RbO4I (F-43m)

The starting structure is that of CsO4Cl (F-43m), with Cs replaced by Rb and Cl replaced by I.

How was it computed?
Structure relaxed by PBE in the program GPAW. Also run on that structure: the hybrid PBE0 (Quantum ESPRESSO). Relaxed separately: the machine-learned potential MACE-MPA-0.

Computing times, on virtual CPUs of a shared server
Method | k-points | One run
PBE (GPAW) | 6×6×6 | 59 s on 2 CPUs
PBE0 (Quantum ESPRESSO) | 3×3×3 | not given
MACE-MPA-0 | n/a | under 1 s on 1 CPU
One run is the wall time to compute the 6-atom cell from scratch, at fixed geometry with those k-points, plus any analysis of its bands, orbitals and charges, which differs between methods.

A machine-learned potential finds that this structure, once disturbed, distorts and gains at least 62 meV per atom. Spin-orbit coupling is left out of the properties listed below, though the crystal holds I. The formation energy's elemental references include the I2 molecule.

What does the calculation predict?
Method | Band gap (eV) | Formation energy (eV/atom) | Volume per atom (Å³) | Bulk modulus (GPa)
PBE | 2.20 | −0.458 | 26.02 | n/a
PBE0 | 4.69 | n/a | n/a | n/a
MACE-MPA-0 | n/a | −0.830 | 24.88 | 12

In PBE the gap is direct; the valence edge is mainly O p; the conduction edge is mainly O p and I s. In Quantum ESPRESSO, PBE gives a band gap of 2.40 eV and a formation energy of −0.613 eV/atom. mBJ in the program VASP has no result, as it failed a test of convergence.

What has been measured?
A sample of this composition has been made, with a cell that fits I41/a (de Waal et al., 1996).

What is known of its stability?
At 0 K, PBE finds it unstable, with imaginary vibration at the zone centre (down to 95i cm⁻¹).

Where are the atoms?
The crystal is cubic (F-43m). Its primitive cell in fractional coordinates:
a, b, c = 6.044, 6.044, 6.044 Å; α, β, γ = 60°, 60°, 60°
O 0.8738 0.3787 0.8738
O 0.8738 0.8738 0.3787
O 0.8738 0.8738 0.8738
O 0.3787 0.8738 0.8738
Rb 0.25 0.25 0.25
I 0.75 0.75 0.75